Relaxed structures: Hf2ZrS2Se4

In Hf2ZrS2Se4, one Zr atom in 4 was replaced by Sc or Mo. All runs used one cell of 36 atoms, in which the atoms and the lattice relaxed.

Hf2ZrS2Se4 (P3m1), relaxed in r2SCAN+rVV10 (VASP):
{"group": "P3m1", "cell": {"a": 3.727, "c": 18.272}, "sites": [["Hf", "1a", 0, 0, 0.0019], ["Hf", "1a", 0, 0, 0.6599], ["S", "1b", "1/3", "2/3", 0.2538], ["S", "1b", "1/3", "2/3", 0.5853], ["Se", "1b", "1/3", "2/3", 0.9163], ["Se", "1c", "2/3", "1/3", 0.0876], ["Se", "1c", "2/3", "1/3", 0.4186], ["Se", "1c", "2/3", "1/3", 0.7467], ["Zr", "1a", 0, 0, 0.3299]]}

Hf2ZrS2Se4 (P3m1), relaxed in rev-vdW-DF2 (VASP):
{"group": "P3m1", "cell": {"a": 3.713, "c": 18.132}, "sites": [["Hf", "1a", 0, 0, 0.0019], ["Hf", "1a", 0, 0, 0.6597], ["S", "1b", "1/3", "2/3", 0.2523], ["S", "1b", "1/3", "2/3", 0.5836], ["Se", "1b", "1/3", "2/3", 0.9142], ["Se", "1c", "2/3", "1/3", 0.0895], ["Se", "1c", "2/3", "1/3", 0.4203], ["Se", "1c", "2/3", "1/3", 0.7487], ["Zr", "1a", 0, 0, 0.3297]]}

Sc substituting for Zr in Hf2ZrS2Se4 (P3m1), 1 in 4, relaxed in r2SCAN+rVV10 (VASP):
{"group": "P3m1", "cell": {"a": 7.444, "c": 18.116}, "sites": [["Hf", "1a", 0, 0, 0.3407], ["Hf", "1a", 0, 0, 0.9974], ["Hf", "3d", 0.0001, 0.5, 0.9973], ["Hf", "3d", 0.5, 0.0001, 0.3407], ["S", "1c", "2/3", "1/3", 0.4156], ["S", "1c", "2/3", "1/3", 0.7479], ["S", "3d", 0.1666, 0.3333, 0.4156], ["S", "3d", 0.1679, 0.3357, 0.7468], ["Sc", "1a", 0, 0, 0.6704], ["Se", "1b", "1/3", "2/3", 0.2527], ["Se", "1b", "1/3", "2/3", 0.5798], ["Se", "1b", "1/3", "2/3", 0.9111], ["Se", "1c", "2/3", "1/3", 0.0841], ["Se", "3d", 0.1667, 0.3333, 0.0842], ["Se", "3d", 0.3332, 0.1666, 0.9111], ["Se", "3d", 0.3333, 0.1667, 0.2527], ["Se", "3d", 0.3348, 0.1674, 0.581], ["Zr", "3d", 0.0005, 0.5002, 0.6708]]}

Sc substituting for Zr in Hf2ZrS2Se4 (P3m1), 1 in 4, relaxed in rev-vdW-DF2 (VASP):
{"group": "P3m1", "cell": {"a": 7.409, "c": 18.025}, "sites": [["Hf", "1a", 0, 0, 0.3409], ["Hf", "1a", 0, 0, 0.9973], ["Hf", "3d", 0.0001, 0.5, 0.9972], ["Hf", "3d", 0.5, 0.0001, 0.341], ["S", "1c", "2/3", "1/3", 0.4173], ["S", "1c", "2/3", "1/3", 0.7492], ["S", "3d", 0.1666, 0.3332, 0.4172], ["S", "3d", 0.1677, 0.3355, 0.7482], ["Sc", "1a", 0, 0, 0.6709], ["Se", "1b", "1/3", "2/3", 0.2508], ["Se", "1b", "1/3", "2/3", 0.5784], ["Se", "1b", "1/3", "2/3", 0.9089], ["Se", "1c", "2/3", "1/3", 0.0861], ["Se", "3d", 0.1667, 0.3334, 0.0861], ["Se", "3d", 0.3331, 0.1666, 0.9089], ["Se", "3d", 0.3333, 0.1667, 0.2508], ["Se", "3d", 0.334, 0.167, 0.5797], ["Zr", "3d", 0.0004, 0.5002, 0.671]]}

Mo substituting for Zr in Hf2ZrS2Se4 (P3m1), 1 in 4, relaxed in r2SCAN+rVV10 (VASP):
{"group": "P3m1", "cell": {"a": 7.38, "c": 18.277}, "sites": [["Hf", "1a", 0, 0, 0.3406], ["Hf", "1a", 0, 0, 0.9978], ["Hf", "3d", 0.5, 0, 0.3409], ["Hf", "3d", 0.5, 0, 0.9971], ["Mo", "1a", 0, 0, 0.6628], ["S", "1c", "2/3", "1/3", 0.4166], ["S", "1c", "2/3", "1/3", 0.7485], ["S", "3d", 0.1579, 0.3158, 0.7449], ["S", "3d", 0.1665, 0.333, 0.4164], ["Se", "1b", "1/3", "2/3", 0.2533], ["Se", "1b", "1/3", "2/3", 0.5818], ["Se", "1b", "1/3", "2/3", 0.9104], ["Se", "1c", "2/3", "1/3", 0.0836], ["Se", "3d", 0.167, 0.3339, 0.0838], ["Se", "3d", 0.3257, 0.1628, 0.5815], ["Se", "3d", 0.3326, 0.1663, 0.911], ["Se", "3d", 0.3336, 0.1668, 0.2532], ["Zr", "3d", 0.0026, 0.5013, 0.6726]]}

Mo substituting for Zr in Hf2ZrS2Se4 (P3m1), 1 in 4, relaxed in rev-vdW-DF2 (VASP):
{"group": "P3m1", "cell": {"a": 7.349, "c": 18.133}, "sites": [["Hf", "1a", 0, 0, 0.3407], ["Hf", "1a", 0, 0, 0.998], ["Hf", "3d", 0, 0.5, 0.997], ["Hf", "3d", 0.5, 0, 0.3411], ["Mo", "1a", 0, 0, 0.6628], ["S", "1c", "2/3", "1/3", 0.4185], ["S", "1c", "2/3", "1/3", 0.7502], ["S", "3d", 0.1577, 0.3155, 0.7466], ["S", "3d", 0.1665, 0.3329, 0.4183], ["Se", "1b", "1/3", "2/3", 0.2514], ["Se", "1b", "1/3", "2/3", 0.58], ["Se", "1b", "1/3", "2/3", 0.9081], ["Se", "1c", "2/3", "1/3", 0.0855], ["Se", "3d", 0.1671, 0.3342, 0.0859], ["Se", "3d", 0.3263, 0.1631, 0.5797], ["Se", "3d", 0.3323, 0.1661, 0.909], ["Se", "3d", 0.3337, 0.1669, 0.2512], ["Zr", "3d", 0.0026, 0.5013, 0.6729]]}
